Crystal record: WMoS2Se2 (Pm)

The starting structure is that of MoSe2 (P6_3/mmc), with 1/2 of the Se replaced by S and 1/2 of the Mo replaced by W in one ordered arrangement.

Method
The DFT code relaxed the cell in PBE+D3(BJ), with the DFT code's soft PAW datasets, plane waves to 420 eV, Gaussian smearing of 0.02 eV. That geometry also served for the hybrid HSE06.

Computing times, on virtual CPUs of a shared Intel Xeon (Granite Rapids) server
Method | k-points | One run
PBE+D3(BJ) | 4×8×2 | 1.8 min on 1 CPU
r2SCAN+D3(BJ) | 4×8×2 | 4.2 min on 2 CPUs
HSE06 | 3×4×1 | 4.5 min on 1 CPU
One run is the wall time to compute the 12-atom cell from scratch, at fixed geometry with those k-points, plus any analysis of its bands, orbitals and charges, which differs between methods.

The HSE06 k-mesh misses a band edge, which was reached by a step of 0.24 eV along the PBE+D3(BJ) bands. Spin-orbit coupling is left out of the properties listed below, though the crystal holds W. The formation energy's elemental references include the S8 molecule.

Structure
data_WMoS2Se2
_symmetry_space_group_name_H-M 'Pm'
_symmetry_Int_Tables_number 6
_cell_length_a 5.56
_cell_length_b 3.214
_cell_length_c 12.487
_cell_angle_alpha 90
_cell_angle_beta 90
_cell_angle_gamma 90
loop_
_atom_site_label
_atom_site_fract_x
_atom_site_fract_y
_atom_site_fract_z
S1 0.334 0.5 0.6201
S2 0.1664 0 0.1296
S3 0.6665 0.5 0.3755
S4 0.8321 0 0.62
Se1 0.332 0.5 0.8797
Se2 0.1673 0 0.391
Se3 0.8342 0 0.8794
Se4 0.6673 0.5 0.1144
Mo1 0.1665 0 0.7423
Mo2 0.6665 0.5 0.7429
W1 0.3334 0.5 0.2525
W2 0.8337 0 0.2526

Properties
Band gap (eV): PBE+D3(BJ) gives 0.72, HSE06 gives 1.21
Formation energy (eV/atom): PBE+D3(BJ) gives −0.801
Volume per atom (Å³): PBE+D3(BJ) gives 18.60

In PBE+D3(BJ) the gap is indirect; the conduction edge is mainly Mo d and W d.

Stability
At 0 K, the machine-learned potential PET-OMAD-S+D3(BJ) finds no imaginary vibration in a supercell of 48 atoms.